Orthorhombic W3ReO12 from first principles

W3ReO12 was derived from W3MoO12 (Pmm2; itself made from WO3 by substitution) by replacing Mo by Re.

Structure relaxed by PBEsol in a DFT program. Relaxed separately: the machine-learned potential SevenNet-l3i5.

Computing times, on virtual CPUs of a shared Intel Xeon (Granite Rapids) server
Method | k-points | One run
PBEsol | 6×3×8 | 2.9 min on 1 CPU
r2SCAN | 6×3×8 | 81 s on 1 CPU
SevenNet-l3i5 | n/a | under 1 s on 1 CPU
One run is the wall time to compute the 16-atom cell from scratch, at fixed geometry with those k-points, plus any analysis of its bands, orbitals and charges, which differs between methods.

The density of states is a broadened average over interpolated bands, and can be 20% or more from the value at the Fermi level itself.

data_W3ReO12
_symmetry_space_group_name_H-M 'Pmm2'
_symmetry_Int_Tables_number 25
_cell_length_a 5.324
_cell_length_b 10.65
_cell_length_c 3.852
_cell_angle_alpha 90
_cell_angle_beta 90
_cell_angle_gamma 90
loop_
_atom_site_label
_atom_site_fract_x
_atom_site_fract_y
_atom_site_fract_z
O1 0 0 0.4902
O2 0.5 0.2541 0.5114
O3 0.2502 0.126 0.0018
O4 0 0.5 0.4914
O5 0.2464 0.3776 0.9981
Re1 0 0.5 0.9501
W1 0 0 0.9516
W2 0.5 0.2499 0.0473

Property | Method and value
Formation energy (eV/atom) | PBEsol gives −2.071
Volume per atom (Å³) | PBEsol gives 13.65, SevenNet-l3i5 gives 14.22
Density of states within 0.4 eV of E_F (states/eV per atom) | PBEsol gives 0.14

It has no band gap in PBEsol, and the states at the Fermi level are mainly W d, Re d and O p.

A sample of this composition has been made, with a cell that fits Pm-3m (quoted by Helbig et al., 2005).

At 0 K, SevenNet-l3i5 finds it unstable, with imaginary vibration at the zone centre (down to 66i cm⁻¹).